Relaxed structures: MgSn3O4

Sheets with different numbers of layers were taken from layered MgSn3O4, stacked as in the bulk. Each sheet stands free in vacuum, and its atoms and in-plane lattice relaxed.

MgSn3O4 (C2/m), relaxed in rVV10 (our DFT code):
{"group": "C2/m", "cell": {"a": 9.77, "b": 11.002, "c": 7.305, "beta": 131.06}, "sites": [["Mg", "4i", 0.1632, 0.5, 0.7517], ["O", "4h", 0, 0.121, 0.5], ["O", "4h", 0, 0.3714, 0.5], ["O", "8j", 0.2428, 0.3753, 0.0067], ["Sn", "4i", 0.2429, 0, 0.7374], ["Sn", "8j", 0.009, 0.2451, 0.7524]]}

MgSn3O4 (C2/m), relaxed in r2SCAN+D3(BJ) (our DFT code):
{"group": "C2/m", "cell": {"a": 9.512, "b": 10.724, "c": 7.126, "beta": 130.98}, "sites": [["Mg", "4i", 0.1672, 0.5, 0.7516], ["O", "4h", 0, 0.1203, 0.5], ["O", "4h", 0, 0.3689, 0.5], ["O", "8j", 0.2418, 0.3745, 0.0092], ["Sn", "4i", 0.2446, 0, 0.7369], ["Sn", "8j", 0.0077, 0.2446, 0.7517]]}

A sheet of MgSn3O4 (C2/m), 1 layer, relaxed in HSE06+D3 (VASP):
16
Lattice="7.6146 0.0062 0 -0.0044 7.6146 0 0 0 15.4275" pbc="T T F"
Sn 2.786 4.828 6.502
Sn 2.785 0.941 6.579
Sn 6.673 4.834 6.579
Mg 6.656 0.963 7.353
O 2.785 2.911 7.632
O 4.704 4.832 7.632
O 4.7 0.95 7.714
O 6.667 2.92 7.714
O 0.95 4.814 7.714
O 2.798 6.664 7.714
O 0.967 0.953 7.795
O 6.659 6.653 7.795
Mg 4.71 2.907 8.074
Sn 0.967 2.922 8.849
Sn 4.689 6.65 8.849
Sn 0.962 6.649 8.926

A sheet of MgSn3O4 (C2/m), 1 layer, relaxed in rVV10 (our DFT code):
16
Lattice="7.7719 0.0079 0 -0.003 7.7719 0 0 0 15.4275" pbc="T T F"
Sn 2.846 4.927 6.484
Sn 2.845 0.963 6.56
Sn 6.809 4.933 6.56
Mg 6.793 0.986 7.353
O 2.857 2.969 7.638
O 4.804 4.918 7.638
O 4.81 0.984 7.714
O 6.792 2.968 7.714
O 0.968 4.911 7.714
O 2.859 6.805 7.714
O 0.973 0.975 7.79
O 6.795 6.805 7.79
Mg 4.809 2.966 8.074
Sn 0.985 2.98 8.868
Sn 0.981 6.789 8.943
Sn 4.79 6.79 8.868

A sheet of MgSn3O4 (C2/m), 1 layer, relaxed in r2SCAN+D3(BJ) (our DFT code):
16
Lattice="7.6084 0.006 0 -0.0047 7.6084 0 0 0 15.4275" pbc="T T F"
Sn 2.784 4.824 6.502
Sn 2.785 0.941 6.579
Sn 6.666 4.829 6.579
Mg 6.652 0.961 7.336
O 2.782 2.908 7.632
O 4.7 4.828 7.632
O 4.696 0.949 7.714
O 6.662 2.917 7.714
O 0.948 4.809 7.714
O 2.796 6.659 7.714
O 0.966 0.952 7.795
O 6.653 6.647 7.795
Mg 4.705 2.905 8.091
Sn 0.964 2.919 8.849
Sn 4.686 6.646 8.849
Sn 0.96 6.645 8.926

A sheet of MgSn3O4 (C2/m), 2 layers, relaxed in HSE06+D3 (VASP):
32
Lattice="7.5976 0.0025 0 -0.0082 7.5976 0 0 0 20.3123" pbc="T T F"
Sn 2.824 4.77 6.506
Sn 2.802 0.937 6.608
Sn 6.656 4.797 6.608
Mg 6.664 0.935 7.451
O 4.705 0.911 7.715
O 2.811 2.884 7.672
O 6.685 2.894 7.715
O 0.971 4.787 7.697
O 4.709 4.785 7.672
O 2.803 6.623 7.697
O 0.994 0.925 7.887
O 6.666 6.605 7.887
Mg 4.734 2.862 8.186
Sn 0.982 2.923 8.871
Sn 1 6.59 8.922
Sn 4.667 6.614 8.871
Sn 2.816 1.092 11.441
Sn 6.483 1.115 11.39
Sn 6.502 4.782 11.441
Mg 2.749 4.844 12.126
O 0.817 1.101 12.425
O 6.49 6.781 12.425
O 4.68 1.083 12.615
O 2.775 2.92 12.641
O 6.513 2.918 12.615
O 0.798 4.812 12.597
O 4.673 4.821 12.641
O 2.779 6.795 12.597
Mg 0.819 6.771 12.862
Sn 0.828 2.909 13.704
Sn 4.682 6.768 13.704
Sn 4.66 2.936 13.806

A sheet of MgSn3O4 (C2/m), 2 layers, relaxed in rVV10 (our DFT code):
32
Lattice="7.7736 0.0048 0 -0.0061 7.7736 0 0 0 20.3123" pbc="T T F"
Sn 2.876 4.896 6.461
Sn 2.86 0.967 6.555
Sn 6.804 4.917 6.555
Mg 6.805 0.972 7.394
O 2.879 2.96 7.64
O 4.812 4.895 7.64
O 4.818 0.963 7.682
O 6.811 2.959 7.682
O 0.981 4.904 7.672
O 2.865 6.79 7.672
O 0.988 0.961 7.827
O 6.808 6.789 7.827
Mg 4.832 2.943 8.12
Sn 0.995 2.99 8.856
Sn 1.006 6.763 8.908
Sn 4.779 6.779 8.856
Sn 6.653 1.124 11.405
Sn 2.88 1.107 11.457
Sn 6.664 4.897 11.457
Mg 2.828 4.944 12.193
O 0.851 1.098 12.485
O 6.671 6.926 12.485
O 4.794 1.096 12.64
O 6.678 2.983 12.64
O 0.848 4.928 12.63
O 2.841 6.923 12.63
O 2.847 2.991 12.672
O 4.78 4.927 12.672
Mg 0.854 6.915 12.919
Sn 0.855 2.97 13.757
Sn 4.799 6.919 13.757
Sn 4.784 2.991 13.852

A sheet of MgSn3O4 (C2/m), 2 layers, relaxed in r2SCAN+D3(BJ) (our DFT code):
32
Lattice="7.5962 0.0008 0 -0.0098 7.5962 0 0 0 20.3123" pbc="T T F"
Sn 2.827 4.763 6.54
Sn 2.803 0.94 6.647
Sn 6.651 4.793 6.647
Mg 6.665 0.931 7.474
O 2.812 2.883 7.712
O 0.97 4.785 7.728
O 4.707 4.781 7.712
O 2.802 6.62 7.728
O 4.704 0.908 7.75
O 6.685 2.892 7.75
O 0.995 0.924 7.928
O 6.663 6.6 7.928
Mg 4.735 2.858 8.248
Sn 0.983 2.926 8.905
Sn 4.662 6.61 8.905
Sn 1.002 6.585 8.956
Sn 2.819 1.092 11.407
Sn 6.478 1.117 11.356
Sn 6.498 4.777 11.407
Mg 2.746 4.844 12.064
O 0.817 1.102 12.385
O 6.485 6.778 12.385
O 4.678 1.083 12.585
O 2.774 2.922 12.6
O 6.51 2.917 12.585
O 0.796 4.811 12.562
O 4.668 4.819 12.6
O 2.777 6.795 12.562
Mg 0.816 6.772 12.839
Sn 0.83 2.91 13.666
Sn 4.678 6.763 13.666
Sn 4.653 2.94 13.772
